Ir4CuGa3 (I4/mmm)

The starting structure is a calculated one from the Alexandria database (agm006059152).

r2SCAN: meta-GGA DFT (our DFT code), gave the structure
HSE06: hybrid DFT (our DFT code), at the r2SCAN geometry
PBEsol: plane-wave DFT (our DFT code), relaxed for itself
PET-OMat-S: machine-learned potential, relaxed for itself

Computing times, on virtual CPUs of a shared AMD EPYC server
Method | k-points | One run
r2SCAN (our DFT code) | 9×9×9 | 63 s on 1 CPU
r2SCAN (VASP) | 9×9×9 | not given
PBEsol (our DFT code) | 9×9×9 | 36 s on 1 CPU
HSE06 (our DFT code) | 9×9×9 | 42 s on 12 CPUs
HISS (our DFT code) | 9×9×9 | 42 s on 12 CPUs
PET-OMat-S | n/a | under 1 s on 1 CPU
One run is the wall time to compute the 8-atom cell from scratch, at fixed geometry with those k-points, plus any analysis of its bands, orbitals and charges, which differs between methods.

HSE06 tends to make a metal's bands too wide and its moments too large, so a GGA is often nearer to measurement. The density of states is a broadened average over interpolated bands, and can be 20% or more from the value at the Fermi level itself.

The crystal is tetragonal, I4/mmm (No. 139), with a = 4.249 Å, c = 12.000 Å. Its sites are Cu 2a (0, 0, 0); Ga 2b (0, 0, 1/2), 4e (0, 0, 0.2455); Ir 8g (0, 1/2, 0.1257).

At 0 K, PBEsol finds no imaginary vibration at the zone centre.

Property | r2SCAN | HSE06 | PBEsol | PET-OMat-S
Formation energy (eV/atom) | −0.348 | n/a | −0.304 | −0.293
Volume per atom (Å³) | 13.54 | n/a | 13.43 | 13.96
Bulk modulus (GPa) | n/a | n/a | 253 | 219
Density of states at E_F (states/eV per atom) | 0.29 | 0.21 | 0.32 | n/a
Shear modulus (GPa) | n/a | n/a | 100 | 87
Debye temperature from elasticity (K) | n/a | n/a | 350 | 329
Highest phonon at Γ (cm⁻¹) | n/a | n/a | 253 | 241

It has no band gap in r2SCAN, and the states at the Fermi level are mainly Ir d. It has none in HSE06 or HISS either.